Relaxed structures: Ru3AuAlB7

Biaxial strain was applied to Ru3AuAlB7 in the (001) plane. Positive strain is tensile. Indices refer to the conventional cell of the ordered crystal (Pm). The atoms and the rest of the lattice relaxed, so that the only stress is the imposed one.

Ru3AuAlB7 (Pm), -2% biaxial strain in the (001) plane, relaxed in PBEsol (Quantum ESPRESSO):
{"group": "Pm", "cell": {"a": 3.948, "b": 2.856, "c": 10.699, "beta": 92.21}, "sites": [["Al", "1b", 0.292, 0.5, 0.6424], ["Au", "1b", 0.8344, 0.5, 0.797], ["B", "1a", 0.5967, 0, 0.9388], ["B", "1a", 0.6408, 0, 0.1068], ["B", "1a", 0.6639, 0, 0.3749], ["B", "1a", 0.6905, 0, 0.5467], ["B", "1b", 0.3358, 0.5, 0.8885], ["B", "1b", 0.3723, 0.5, 0.1553], ["B", "1b", 0.3915, 0.5, 0.3284], ["Ru", "1a", 0.139, 0, 0.0298], ["Ru", "1a", 0.1725, 0, 0.4512], ["Ru", "1b", 0.8707, 0.5, 0.2401]]}

Ru3AuAlB7 (Pm), -1% biaxial strain in the (001) plane, relaxed in PBEsol (Quantum ESPRESSO):
{"group": "Pm", "cell": {"a": 3.988, "b": 2.885, "c": 10.535, "beta": 92.7}, "sites": [["Al", "1b", 0.2884, 0.5, 0.6429], ["Au", "1b", 0.827, 0.5, 0.7943], ["B", "1a", 0.5903, 0, 0.9366], ["B", "1a", 0.6401, 0, 0.1059], ["B", "1a", 0.6682, 0, 0.3776], ["B", "1a", 0.6971, 0, 0.5531], ["B", "1b", 0.3318, 0.5, 0.8847], ["B", "1b", 0.3727, 0.5, 0.1546], ["B", "1b", 0.3962, 0.5, 0.3295], ["Ru", "1a", 0.1383, 0, 0.0285], ["Ru", "1a", 0.178, 0, 0.4518], ["Ru", "1b", 0.8717, 0.5, 0.2405]]}

Ru3AuAlB7 (Pm), +1% biaxial strain in the (001) plane, relaxed in PBEsol (Quantum ESPRESSO) (doubtful):
{"group": "Pm", "cell": {"a": 4.069, "b": 2.944, "c": 10.156, "beta": 94.69}, "sites": [["Al", "1b", 0.2615, 0.5, 0.6424], ["Au", "1b", 0.7951, 0.5, 0.7822], ["B", "1a", 0.5728, 0, 0.9301], ["B", "1a", 0.6373, 0, 0.1043], ["B", "1a", 0.6879, 0, 0.3864], ["B", "1a", 0.7276, 0, 0.5735], ["B", "1b", 0.315, 0.5, 0.8786], ["B", "1b", 0.3746, 0.5, 0.1526], ["B", "1b", 0.4167, 0.5, 0.3325], ["Ru", "1a", 0.1317, 0, 0.0232], ["Ru", "1a", 0.2016, 0, 0.453], ["Ru", "1b", 0.8781, 0.5, 0.2411]]}

Ru3AuAlB7 (Pm), +2% biaxial strain in the (001) plane, relaxed in PBEsol (Quantum ESPRESSO):
{"group": "Pm", "cell": {"a": 4.109, "b": 2.973, "c": 10.051, "beta": 94.98}, "sites": [["Al", "1b", 0.2577, 0.5, 0.6424], ["Au", "1b", 0.7911, 0.5, 0.7807], ["B", "1a", 0.5697, 0, 0.9285], ["B", "1a", 0.6368, 0, 0.1042], ["B", "1a", 0.6905, 0, 0.3881], ["B", "1a", 0.7308, 0, 0.5763], ["B", "1b", 0.3137, 0.5, 0.8781], ["B", "1b", 0.3749, 0.5, 0.1521], ["B", "1b", 0.4203, 0.5, 0.3335], ["Ru", "1a", 0.1319, 0, 0.0223], ["Ru", "1a", 0.2047, 0, 0.4527], ["Ru", "1b", 0.8779, 0.5, 0.2411]]}

Ru3AuAlB7 (Pm), +2% biaxial strain in the (001) plane, other dimensions held, relaxed in PBEsol (Quantum ESPRESSO):
{"group": "Pm", "cell": {"a": 4.109, "b": 2.973, "c": 10.295, "beta": 94.2}, "sites": [["Al", "1b", 0.27, 0.5, 0.6426], ["Au", "1b", 0.8043, 0.5, 0.7866], ["B", "1a", 0.5756, 0, 0.9323], ["B", "1a", 0.6389, 0, 0.1048], ["B", "1a", 0.6822, 0, 0.3835], ["B", "1a", 0.7167, 0, 0.5663], ["B", "1b", 0.3204, 0.5, 0.8803], ["B", "1b", 0.3743, 0.5, 0.1531], ["B", "1b", 0.4107, 0.5, 0.3318], ["Ru", "1a", 0.1369, 0, 0.0254], ["Ru", "1a", 0.196, 0, 0.452], ["Ru", "1b", 0.8741, 0.5, 0.2411]]}
